Relaxed structures: TaMoSe4

In TaMoSe4, one Ta atom in 4 was replaced by Nb or W. All runs used one cell of 24 atoms, in which the atoms and the lattice relaxed.

Nb substituting for Ta in TaMoSe4 (P-6m2), 1 in 4, relaxed in PBE+D3(BJ) (GPAW):
{"group": "P-6m2", "cell": {"a": 6.701, "c": 12.637}, "sites": [["Mo", "1f", "2/3", "1/3", 0.5], ["Mo", "3k", 0.1667, 0.3334, 0.5], ["Nb", "1a", 0, 0, 0], ["Se", "2g", 0, 0, 0.3698], ["Se", "2i", "2/3", "1/3", 0.1338], ["Se", "6n", 0.1666, 0.3331, 0.1354], ["Se", "6n", 0.5, 0.0001, 0.3697], ["Ta", "3j", 0.0033, 0.5017, 0]]}

W substituting for Ta in TaMoSe4 (P-6m2), 1 in 4, relaxed in PBE+D3(BJ) (GPAW):
{"group": "P-6m2", "cell": {"a": 6.668, "c": 12.626}, "sites": [["Mo", "1f", "2/3", "1/3", 0.5], ["Mo", "3k", 0.1666, 0.3332, 0.5], ["Se", "2g", 0, 0, 0.3691], ["Se", "2i", "2/3", "1/3", 0.1396], ["Se", "6n", 0.0001, 0.5001, 0.3692], ["Se", "6n", 0.1656, 0.3313, 0.133], ["Ta", "3j", 0.5047, 0.0094, 0], ["W", "1a", 0, 0, 0]]}
